Relaxed structures: In2SeS

In a sheet of In2SeS, every In atom was replaced by Al or Ga. Each began in the structure of In2SeS, and the atoms and the in-plane lattice relaxed within its symmetry.

A sheet of In2SeS, relaxed in PBE (GPAW):
4
Lattice="3.988 0 0 -1.994 3.4537 0 0 0 18.2541" pbc="T T F"
S 1.994 1.151 6.491
In 0 2.302 7.626
In 0 2.302 10.443
Se 1.994 1.151 11.765
